ZrSn2SiO8 (C2/m)

ZrSn2SiO8 was modelled from HfSn2SiO8 (C2/m; itself made from SnO2 by substitution) by replacing Hf by Zr.

Structure relaxed by PBE in the program VASP. Also run on that structure: G0W0@PBE (VASP) and r2SCAN (VASP). Relaxed separately: the machine-learned potential MACE-MPA-0.

Computing times, on virtual CPUs of a shared server
Method | k-points | One run
PBE (VASP) | 5×5×5 | not given
r2SCAN (VASP) | 5×5×5 | not given
HSE06@PBE (GPAW) | 3×3×3 | 2.9 min on 4 CPUs
G0W0@PBE (VASP) | 2×2×2 | not given
MACE-MPA-0 | n/a | under 1 s on 1 CPU
One run is the wall time to compute the 12-atom cell from scratch, at fixed geometry with those k-points, plus any analysis of its bands, orbitals and charges, which differs between methods.

The G0W0@PBE gap is rough, as its k-mesh is coarse.

The crystal is monoclinic, C2/m (No. 12), with a = 9.228 Å, b = 6.273 Å, c = 4.747 Å, β = 90.8°. Its sites are O 4i (0.139, 0, 0.164), 8j (0.409, 0.217, 0.319), 4i (0.653, 0, 0.233); Si 2d (0, 1/2, 1/2); Sn 4e (1/4, 1/4, 0); Zr 2c (0, 0, 1/2). Zr has 6 O at 2.06 to 2.14 Å; Si has 6 O at 1.81 to 1.91 Å; Sn has 6 O at 2.03 to 2.12 Å.

Band gap (eV): PBE gives 2.15, G0W0@PBE gives 3.72, r2SCAN gives 2.83
Formation energy (eV/atom): PBE gives −2.242, MACE-MPA-0 gives −2.387
Volume per atom (Å³): PBE gives 11.45, MACE-MPA-0 gives 11.49
Bulk modulus (GPa): MACE-MPA-0 gives 190
Harmonic-mean electron mass (m_e): PBE gives 0.304
Harmonic-mean hole mass (m_e): PBE gives 1.75

In PBE the gap is direct; the valence edge is mainly O p; the conduction edge is mainly Sn s and O s.

At 0 K, MACE-MPA-0 finds no imaginary vibration in a supercell of 24 atoms.